Hexagonal In2PF from first principles

In2PF was modelled from Ga2PF (P-6m2; itself made from GaS by substitution) by replacing Ga by In.

The geometry is from PBE+D3(BJ) (Quantum ESPRESSO, 50 Ry cutoff) under symmetry constraints. Single-point runs followed with G0W0@PBEsol (VASP). Values from the machine-learned potential SevenNet-l3i5+D3(BJ) follow a separate relaxation.

Computing times, on virtual CPUs of a shared server
Method | k-points | One run
PBE+D3(BJ) (Quantum ESPRESSO) | 7×7×2 | 3.1 min on 2 CPUs
r2SCAN+D3(BJ) (GPAW) | 7×7×2 | not given
HSEsol (VASP) | 4×4×1 | not given
G0W0@PBEsol (VASP) | 3×3×1 | not given
SevenNet-l3i5+D3(BJ) | n/a | under 1 s on 1 CPU
One run is the wall time to compute the 8-atom cell from scratch, at fixed geometry with those k-points, plus any analysis of its bands, orbitals and charges, which differs between methods.

The G0W0@PBEsol gap is rough, as its k-mesh is coarse. The formation energy's elemental references include orthorhombic P.

The crystal is hexagonal (P-6m2). Its primitive cell in POSCAR format:
In2PF
1.0
4.1293 0 0
-2.0647 3.5761 0
0 0 12.5054
F P In
2 2 4
Direct
0.3333 0.6667 0.1133
0.3333 0.6667 0.8867
0 0 0.6873
0 0 0.3127
0 0 0.1129
0.3333 0.6667 0.612
0.3333 0.6667 0.388
0 0 0.8871

At 0 K, PBE+D3(BJ) finds no imaginary vibration at the zone centre, though SevenNet-l3i5+D3(BJ) finds it unstable, with imaginary vibration in a supercell of 32 atoms (down to 96i cm⁻¹).

Property | Method and value
Band gap (eV) | PBE+D3(BJ) gives 0.14, G0W0@PBEsol gives 0.52
Formation energy (eV/atom) | PBE+D3(BJ) gives −0.846, SevenNet-l3i5+D3(BJ) gives −0.790
Volume per atom (Å³) | PBE+D3(BJ) gives 23.08, SevenNet-l3i5+D3(BJ) gives 23.55
Bulk modulus (GPa) | SevenNet-l3i5+D3(BJ) gives 49

The PBE+D3(BJ) gap is so narrow that the bands may be crossed or inverted. The hybrid HSEsol in the program VASP disagrees on the band gap, giving 0.79 eV.